Relaxed structures: NbS2

In a sheet of NbS2, every S atom was replaced by O, Se or Te. Each began in the structure of NbS2, and the atoms and the in-plane lattice relaxed within its symmetry.

A sheet of NbTe2, relaxed in PBEsol (GPAW):
3
Lattice="3.611 0 0 -1.8055 3.1272 0 0 0 16.6017" pbc="T T F"
Te 1.806 1.042 6.46
Nb 0 0 8.301
Te 1.806 1.042 10.142

A sheet of NbSe2, held on the lattice of NbS2, relaxed in PBEsol (GPAW):
3
Lattice="3.3005 0 0 -1.6502 2.8583 0 0 0 16.1284" pbc="T T F"
Se 1.65 0.953 6.351
Nb 0 0 8.066
Se 1.65 0.953 9.781
